Relaxed structures: Na2ThAs2

In Na2ThAs2, every Th atom was replaced by Zr, Sn or Hf. Each began in the structure of Na2ThAs2, and the atoms and the lattice relaxed within its symmetry.

Na2ThAs2 (P-3m1), relaxed in PBEsol+SOC (our DFT code):
{"group": "P-3m1", "cell": {"a": 4.454, "c": 7.507}, "sites": [["As", "2d", "1/3", "2/3", 0.7966], ["Na", "2d", "1/3", "2/3", 0.377], ["Th", "1a", 0, 0, 0]]}

Na2ThAs2 (P-3m1), relaxed in TPSS (VASP):
{"group": "P-3m1", "cell": {"a": 4.494, "c": 7.631}, "sites": [["As", "2d", "1/3", "2/3", 0.7956], ["Na", "2d", "1/3", "2/3", 0.3785], ["Th", "1a", 0, 0, 0]]}

Na2ZrAs2 (P-3m1), relaxed in PBEsol (VASP):
{"group": "P-3m1", "cell": {"a": 4.107, "c": 7.782}, "sites": [["As", "2d", "1/3", "2/3", 0.814], ["Na", "2d", "1/3", "2/3", 0.3699], ["Zr", "1a", 0, 0, 0]]}

Na2ZrAs2 (P-3m1), relaxed in PBEsol+SOC (our DFT code):
{"group": "P-3m1", "cell": {"a": 4.105, "c": 7.783}, "sites": [["As", "2d", "1/3", "2/3", 0.8142], ["Na", "2d", "1/3", "2/3", 0.3693], ["Zr", "1a", 0, 0, 0]]}

Na2ZrAs2 (P-3m1), relaxed in TPSS (VASP):
{"group": "P-3m1", "cell": {"a": 4.155, "c": 7.857}, "sites": [["As", "2d", "1/3", "2/3", 0.8139], ["Na", "2d", "1/3", "2/3", 0.3689], ["Zr", "1a", 0, 0, 0]]}

Na2SnAs2 (P-3m1), relaxed in PBEsol (VASP):
{"group": "P-3m1", "cell": {"a": 4.22, "c": 7.807}, "sites": [["As", "2d", "1/3", "2/3", 0.8102], ["Na", "2d", "1/3", "2/3", 0.3731], ["Sn", "1a", 0, 0, 0]]}

Na2SnAs2 (P-3m1), relaxed in PBEsol+SOC (our DFT code):
{"group": "P-3m1", "cell": {"a": 4.22, "c": 7.804}, "sites": [["As", "2d", "1/3", "2/3", 0.8104], ["Na", "2d", "1/3", "2/3", 0.3725], ["Sn", "1a", 0, 0, 0]]}

Na2SnAs2 (P-3m1), relaxed in TPSS (VASP):
{"group": "P-3m1", "cell": {"a": 4.263, "c": 7.909}, "sites": [["As", "2d", "1/3", "2/3", 0.8112], ["Na", "2d", "1/3", "2/3", 0.3702], ["Sn", "1a", 0, 0, 0]]}

Na2HfAs2 (P-3m1), relaxed in PBEsol (VASP):
{"group": "P-3m1", "cell": {"a": 4.075, "c": 7.846}, "sites": [["As", "2d", "1/3", "2/3", 0.8177], ["Hf", "1a", 0, 0, 0], ["Na", "2d", "1/3", "2/3", 0.3674]]}

Na2HfAs2 (P-3m1), relaxed in PBEsol+SOC (our DFT code):
{"group": "P-3m1", "cell": {"a": 4.078, "c": 7.838}, "sites": [["As", "2d", "1/3", "2/3", 0.8175], ["Hf", "1a", 0, 0, 0], ["Na", "2d", "1/3", "2/3", 0.3669]]}

Na2HfAs2 (P-3m1), relaxed in TPSS (VASP):
{"group": "P-3m1", "cell": {"a": 4.124, "c": 7.881}, "sites": [["As", "2d", "1/3", "2/3", 0.8168], ["Hf", "1a", 0, 0, 0], ["Na", "2d", "1/3", "2/3", 0.3682]]}

Na2HfAs2 (P-3m1), held on the lattice of Na2ThAs2, relaxed in r2SCAN (our DFT code):
{"group": "P-3m1", "cell": {"a": 4.489, "c": 7.558}, "sites": [["As", "2d", "1/3", "2/3", 0.8246], ["Hf", "1a", 0, 0, 0], ["Na", "2d", "1/3", "2/3", 0.3522]]}

Na2HfAs2 (P-3m1), held on the lattice of Na2ThAs2, relaxed in PBEsol (VASP):
{"group": "P-3m1", "cell": {"a": 4.461, "c": 7.502}, "sites": [["As", "2d", "1/3", "2/3", 0.8312], ["Hf", "1a", 0, 0, 0], ["Na", "2d", "1/3", "2/3", 0.3496]]}

Na2HfAs2 (P-3m1), held on the lattice of Na2ThAs2, relaxed in PBEsol+SOC (our DFT code):
{"group": "P-3m1", "cell": {"a": 4.455, "c": 7.506}, "sites": [["As", "2d", "1/3", "2/3", 0.8304], ["Hf", "1a", 0, 0, 0], ["Na", "2d", "1/3", "2/3", 0.3499]]}

Na2HfAs2 (P-3m1), held on the lattice of Na2ThAs2, relaxed in TPSS (VASP):
{"group": "P-3m1", "cell": {"a": 4.495, "c": 7.629}, "sites": [["As", "2d", "1/3", "2/3", 0.8296], ["Hf", "1a", 0, 0, 0], ["Na", "2d", "1/3", "2/3", 0.3509]]}
